LiSnS3 (P4mm)

LiSnS3 was derived from KSnO3 (P4mm; itself made from KTiO3 by substitution) by replacing K by Li, then replacing O by S.

PBEsol: plane-wave DFT (VASP), gave the structure
MACE-MPA-0: machine-learned potential, relaxed for itself
r2SCAN: meta-GGA DFT (GPAW), relaxed for itself

Computing times, on virtual CPUs of a shared server
Method | k-points | Work | Runs | Total CPU time
r2SCAN (GPAW) | 9×9×9 | 2 cells of 5 atoms, relaxed | 8 | 89 min
MACE-MPA-0 | n/a | 4 cells of 5 atoms, relaxed, some with phonons | 71 | 0.5 min
This crystal was computed as one of a series. A total includes any relaxation, mostly from another method's geometry, and further runs for band edges, spin states, other properties or references, whose cells and meshes can differ.

An atom moved by 0.9 Å as the cell relaxed, so its bonds may not be those that it was built with. The cell's proportions changed by 45% as it relaxed. A machine-learned potential finds that this structure, once disturbed, distorts and gains at least 246 meV per atom. The formation energy's elemental references include the S8 molecule. The density of states is a broadened average over interpolated bands, and can be 20% or more from the value at the Fermi level itself.

data_LiSnS3
_symmetry_space_group_name_H-M 'P4mm'
_symmetry_Int_Tables_number 99
_cell_length_a 4.331
_cell_length_b 4.331
_cell_length_c 6.307
_cell_angle_alpha 90
_cell_angle_beta 90
_cell_angle_gamma 90
loop_
_atom_site_label
_atom_site_fract_x
_atom_site_fract_y
_atom_site_fract_z
S1 0 0.5 0.6835
S2 0 0 0.1094
Li1 0.5 0.5 0.9474
Sn1 0 0 0.4737

Formation energy (eV/atom): PBEsol gives −0.314, MACE-MPA-0 gives −0.322
Volume per atom (Å³): PBEsol gives 23.66, MACE-MPA-0 gives 24.06, r2SCAN gives 24.70
Density of states at E_F (states/eV per atom): PBEsol gives 0.33, r2SCAN gives 0.36

It has no band gap in PBEsol, and the states at the Fermi level are mainly S p.

At 0 K, MACE-MPA-0 finds it unstable, with imaginary vibration at the zone centre (down to 90i cm⁻¹).